Tetragonal ZnInGe from first principles

ZnInGe was built from ZnInGa (P4/nmm) by replacing Ga by Ge.

The geometry is from PBEsol (420 eV cutoff) under symmetry constraints. Values from the hybrid HSE06, the machine-learned potential PET-OMAD-S and r2SCAN follow a separate relaxation.

Computing times, on virtual CPUs of a shared Intel Xeon server
Method | k-points | One run
PBEsol | 9×9×5 | 45 s on 1 CPU
r2SCAN | 9×9×5 | 39 s on 1 CPU
HSE06 | 7×7×4 | 2.1 min on 2 CPUs
PET-OMAD-S | n/a | under 1 s on 1 CPU
One run is the wall time to compute the 6-atom cell from scratch, at fixed geometry with those k-points, plus any analysis of its bands, orbitals and charges, which differs between methods.

HSE06 tends to make a metal's bands too wide and its moments too large, so a GGA is often nearer to measurement. The density of states is a broadened average over interpolated bands, and can be 20% or more from the value at the Fermi level itself.

The crystal is tetragonal (P4/nmm). Its primitive cell in POSCAR format:
ZnInGe
1.0
4.0719 0 0
0 4.0719 0
0 0 7.1996
Zn Ge In
2 2 2
Direct
0.5 0 0.2488
0 0.5 0.7512
0 0 0
0.5 0.5 0
0.5 0 0.6336
0 0.5 0.3664

At 0 K, PBEsol finds a vibration that is very soft or unstable. In PBEsol it is unstable against its elements.

Property | Method and value
Formation energy (eV/atom) | PBEsol gives 0.126, HSE06 gives 0.176, PET-OMAD-S gives 0.116, r2SCAN gives 0.205
Volume per atom (Å³) | PBEsol gives 19.89, HSE06 gives 20.72, PET-OMAD-S gives 19.81, r2SCAN gives 20.37
Density of states at E_F (states/eV per atom) | PBEsol gives 0.34, HSE06 gives 0.34, r2SCAN gives 0.34
Highest phonon at Γ (cm⁻¹) | PBEsol gives 163, HSE06 gives 148, PET-OMAD-S gives 162, r2SCAN gives 162

It has no band gap in PBEsol, and the states at the Fermi level are mainly Ge p and In p. It has none in HSE06 either. With 12×12×7 k-points in place of 9×9×5, PBEsol gives a density of states at E_F of 0.41 states/eV per atom.